Relaxed structures: MnFeP2

One point defect at a time was put into MnFeP2: Mn vacancy; P-on-Mn antisite. The perfect cell has 32 atoms. Its lattice was held, and the atoms relaxed.

A neutral Mn vacancy in MnFeP2 (Pmn21), 32-atom cell, spin-polarized, relaxed in PBEsol:
31
Lattice="0 5.1782 5.7744 0 -5.1782 5.7744 5.8961 -5.1782 0" pbc="T T T"
Fe 1.474 -1.238 1.165
Mn 4.338 -3.902 1.751
P 0.017 -0.255 2.492
P 4.414 -2.278 3.249
P 1.474 -2.271 3.261
Fe 0.025 1.314 4.005
Fe 2.941 -3.87 4.083
Mn 2.934 -6.463 4.613
Mn 5.891 -6.452 4.64
Mn 2.953 -1.274 4.64
Mn 0.014 3.893 4.613
P 1.474 -4.914 5.377
P 4.436 -4.863 5.408
P 1.474 0.317 5.401
P 4.408 0.315 5.408
P 0.018 2.282 6.129
P 2.93 2.282 6.129
P 5.889 -8.069 6.2
P 2.955 -2.891 6.2
Fe 4.394 -6.484 6.922
Fe 1.474 -1.389 6.913
Fe 4.45 -1.306 6.922
Mn 4.506 -3.902 7.526
Mn 1.474 1.267 7.504
P 2.931 -5.433 8.267
P 0.009 -0.326 8.3
P 2.939 -0.326 8.3
P 1.474 -2.347 8.967
P 4.43 -2.278 9.024
Fe 2.923 -3.864 9.78
Fe 0.007 1.308 9.858

A neutral P-on-Mn antisite in MnFeP2 (Pmn21), 32-atom cell, spin-polarized, relaxed in PBEsol:
32
Lattice="0 5.1782 5.7744 0 -5.1782 5.7744 5.8961 -5.1782 0" pbc="T T T"
P 2.94 -2.86 0.354
Fe 1.474 -1.197 1.192
Mn 4.318 -3.892 1.739
P 5.727 -5.61 2.566
P 4.437 -2.353 3.269
P 1.474 -2.259 3.283
Fe 0.16 1.308 3.888
Fe 2.861 -3.855 4.129
Mn 2.985 -6.471 4.607
Mn 5.855 -6.427 4.616
Mn 5.859 -1.293 4.607
Mn 2.989 -1.249 4.616
P 1.474 -5.006 5.295
P 4.45 -4.828 5.379
P 1.474 0.341 5.397
P 4.394 0.35 5.379
P 0.008 2.318 6.129
P 0.004 -2.846 6.192
P 2.944 -2.846 6.192
Fe 4.457 -6.476 6.901
Fe 1.474 -1.278 6.91
Fe 4.387 -1.298 6.901
Mn 4.526 -3.892 7.513
Mn 1.474 1.329 7.481
P 1.474 -4.189 7.698
P 3.117 -5.61 8.34
P 0.016 -0.27 8.301
P 2.932 -0.27 8.301
P 4.407 -2.353 9.043
P 1.474 -2.145 8.999
Fe 2.788 -3.87 9.663
Fe 0.087 1.323 9.903
